Computed properties of TaNbCu3Ru3 (P4mm)

TaNbCu3Ru3 was built from TaNbCu3Al3 (P4mm; itself made from TaNbAl6 by substitution) by replacing Al by Ru.

Method
The geometry is from r2SCAN (500 eV cutoff) under symmetry constraints. Values from the hybrid HSE06, PBEsol and the machine-learned potential PET-OMAD-S follow a separate relaxation.

Computing times, on virtual CPUs of a shared Intel Xeon server
Method | k-points | One run
r2SCAN | 9×9×5 | 2.1 min on 1 CPU
PBEsol | 9×9×5 | 92 s on 1 CPU
HSE06 | 7×7×4 | 4.6 min on 4 CPUs
PET-OMAD-S | n/a | under 1 s on 1 CPU
One run is the wall time to compute the 8-atom cell from scratch, at fixed geometry with those k-points, plus any analysis of its bands, orbitals and charges, which differs between methods.

HSE06 tends to make a metal's bands too wide and its moments too large, so a GGA is often nearer to measurement. The density of states is a broadened average over interpolated bands, and can be 20% or more from the value at the Fermi level itself.

Structure
The crystal is tetragonal (P4mm). Its primitive cell in POSCAR format:
TaNbCu3Ru3
1.0
-3.8832 0 0
0 -3.8832 0
0 0 7.414
Ru Cu Nb Ta
3 3 1 1
Direct
0 0 0.5129
0 0.5 0.2386
0.5 0 0.2386
0.5 0.5 0.9884
0.5 0 0.7566
0 0.5 0.7566
0 0 0.013
0.5 0.5 0.4953

Properties
Formation energy (eV/atom): r2SCAN gives −0.053, HSE06 gives −0.081, PBEsol gives −0.035, PET-OMAD-S gives −0.044
Volume per atom (Å³): r2SCAN gives 13.97, HSE06 gives 14.07, PBEsol gives 13.76, PET-OMAD-S gives 13.72
Bulk modulus (GPa): PBEsol gives 220, PET-OMAD-S gives 204
Density of states at E_F (states/eV per atom): r2SCAN gives 0.67, HSE06 gives 0.41, PBEsol gives 0.74
Shear modulus (GPa): PBEsol gives 84, PET-OMAD-S gives 77
Debye temperature from elasticity (K): PBEsol gives 375, PET-OMAD-S gives 359
Highest phonon at Γ (cm⁻¹): r2SCAN gives 243, PBEsol gives 244, PET-OMAD-S gives 231

It has no band gap in r2SCAN. It has none in HSE06 either.

Stability
At 0 K, r2SCAN finds no imaginary vibration at the zone centre.